Relaxed structures: TiTa2NbO8

Hydrostatic pressure was applied to TiTa2NbO8. The atoms and the lattice relaxed at each pressure.

TiTa2NbO8 (Immm), unstable to distortion according to a learned potential, relaxed in PBEsol (SIESTA):
{"group": "Immm", "cell": {"a": 5.911, "b": 6.766, "c": 6.84}, "sites": [["Nb", "2c", 0, 0, 0.5], ["O", "4i", 0, 0, 0.203], ["O", "4j", 0, 0.5, 0.2954], ["O", "8n", 0.2456, 0.2952, 0], ["Ta", "4e", 0.2468, 0.5, 0.5], ["Ti", "2d", 0, 0.5, 0]]}

TiTa2NbO8 (Immm), at 2 GPa, relaxed in r2SCAN (VASP):
{"group": "Immm", "cell": {"a": 5.897, "b": 6.785, "c": 6.851}, "sites": [["Nb", "2c", 0, 0, 0.5], ["O", "4i", 0, 0, 0.2056], ["O", "4j", 0, 0.5, 0.2929], ["O", "8n", 0.2464, 0.2934, 0], ["Ta", "4e", 0.246, 0.5, 0.5], ["Ti", "2d", 0, 0.5, 0]]}

TiTa2NbO8 (Immm), at 2 GPa, relaxed in PBEsol (GPAW):
{"group": "Immm", "cell": {"a": 5.872, "b": 6.762, "c": 6.838}, "sites": [["Nb", "2c", 0, 0, 0.5], ["O", "4i", 0, 0, 0.2056], ["O", "4j", 0, 0.5, 0.2933], ["O", "8n", 0.2474, 0.2955, 0], ["Ta", "4e", 0.2469, 0.5, 0.5], ["Ti", "2d", 0, 0.5, 0]]}

TiTa2NbO8 (Immm), at 4 GPa, relaxed in r2SCAN (VASP):
{"group": "Immm", "cell": {"a": 5.881, "b": 6.768, "c": 6.834}, "sites": [["Nb", "2c", 0, 0, 0.5], ["O", "4i", 0, 0, 0.206], ["O", "4j", 0, 0.5, 0.2923], ["O", "8n", 0.2459, 0.2933, 0], ["Ta", "4e", 0.2457, 0.5, 0.5], ["Ti", "2d", 0, 0.5, 0]]}

TiTa2NbO8 (Immm), at 4 GPa, relaxed in PBEsol (GPAW):
{"group": "Immm", "cell": {"a": 5.856, "b": 6.745, "c": 6.821}, "sites": [["Nb", "2c", 0, 0, 0.5], ["O", "4i", 0, 0, 0.206], ["O", "4j", 0, 0.5, 0.2927], ["O", "8n", 0.247, 0.2954, 0], ["Ta", "4e", 0.2468, 0.5, 0.5], ["Ti", "2d", 0, 0.5, 0]]}

TiTa2NbO8 (Immm), at 6 GPa, relaxed in r2SCAN (VASP):
{"group": "Immm", "cell": {"a": 5.865, "b": 6.752, "c": 6.818}, "sites": [["Nb", "2c", 0, 0, 0.5], ["O", "4i", 0, 0, 0.2064], ["O", "4j", 0, 0.5, 0.2916], ["O", "8n", 0.2455, 0.2933, 0], ["Ta", "4e", 0.2455, 0.5, 0.5], ["Ti", "2d", 0, 0.5, 0]]}

TiTa2NbO8 (Immm), at 6 GPa, relaxed in PBEsol (GPAW):
{"group": "Immm", "cell": {"a": 5.841, "b": 6.729, "c": 6.804}, "sites": [["Nb", "2c", 0, 0, 0.5], ["O", "4i", 0, 0, 0.2063], ["O", "4j", 0, 0.5, 0.2922], ["O", "8n", 0.2467, 0.2954, 0], ["Ta", "4e", 0.2467, 0.5, 0.5], ["Ti", "2d", 0, 0.5, 0]]}
